Orthorhombic La3ReO8 from first principles

The starting structure is Materials Project mp-504831.

VASP relaxed the cell in PBEsol, with PBE PAW potentials (O, La, Re), a 520 eV cutoff, Gaussian smearing of 0.02 eV. That geometry also served for the hybrid HSE06@PBE (GPAW). A copy was also relaxed with the machine-learned potential MACE-MPA-0+D3(BJ).

Computing times, on virtual CPUs of a shared server
Method | k-points | One run
PBEsol (VASP) | 3×4×3 | not given
HSE06@PBE (GPAW) | 2×2×2 | 5.8 min on 8 CPUs
MACE-MPA-0+D3(BJ) | n/a | under 1 s on 1 CPU
One run is the wall time to compute the 24-atom cell from scratch, at fixed geometry with those k-points, plus any analysis of its bands, orbitals and charges, which differs between methods.

A machine-learned potential finds that this structure, once disturbed, distorts and gains at least 13 meV per atom. Spin-orbit coupling is left out of the properties listed below, though the crystal holds Re.

Property | Method and value
Band gap (eV) | PBEsol gives 1.83, HSE06@PBE gives 3.40
Formation energy (eV/atom) | PBEsol gives −2.915, MACE-MPA-0+D3(BJ) gives −3.077
Volume per atom (Å³) | PBEsol gives 13.76, MACE-MPA-0+D3(BJ) gives 14.09

In PBEsol the gap is nearly direct; the valence edge is mainly O p; the conduction edge is mainly Re d and O p.

At 0 K, MACE-MPA-0+D3(BJ) finds it unstable, with imaginary vibration at the zone centre (down to 82i cm⁻¹).

Orthorhombic, Cmcm (No. 63), with a = 8.627 Å, b = 12.332 Å, c = 6.208 Å
O 8e (0.336, 0, 0), 8f (0, 0.1969, 0.550), 8g (0.220, 0.1874, 1/4), 4c (0, 0.3388, 1/4), 4c (0, 0.0314, 1/4)
La 8g (0.277, 0.3846, 1/4), 4c (0, 0.6026, 1/4)
Re 4c (0, 0.1806, 1/4)

Re has 6 O at 1.84 to 1.95 Å.